Crystal record: Ag2PdSn (Pmmn)

The starting structure is that of Ag3Sn (Pmmn), with 1/3 of the Ag replaced by Pd in one ordered arrangement.

The geometry is from LDA (Quantum ESPRESSO, 60 Ry cutoff) under symmetry constraints. Values from the machine-learned potential PET-MAD-S 1.6 follow a separate relaxation.

Computing times, on virtual CPUs of a shared server
Method | k-points | One run
LDA (Quantum ESPRESSO) | 8×7×7 | 3 min on 16 CPUs
PET-MAD-S 1.6 | n/a | under 1 s on 1 CPU
One run is the wall time to compute the 8-atom cell from scratch, at fixed geometry with those k-points, plus any analysis of its bands, orbitals and charges, which differs between methods.

The density of states is a broadened average over interpolated bands, and can be 20% or more from the value at the Fermi level itself.

The crystal is orthorhombic, Pmmn (No. 59, origin choice 1), with a = 4.622 Å, b = 5.570 Å, c = 5.140 Å. Its sites are Pd 2b (0, 1/2, 0.354); Ag 4e (0, 0.251, 0.852); Sn 2a (0, 0, 0.354).

Formation energy (eV/atom): LDA gives −0.223, PET-MAD-S 1.6 gives −0.155
Volume per atom (Å³): LDA gives 16.54, PET-MAD-S 1.6 gives 17.81
Bulk modulus (GPa): PET-MAD-S 1.6 gives 95
Density of states at E_F (states/eV per atom): LDA gives 0.33

It has no band gap in LDA.

At 0 K, PET-MAD-S 1.6 finds no imaginary vibration in a supercell of 64 atoms.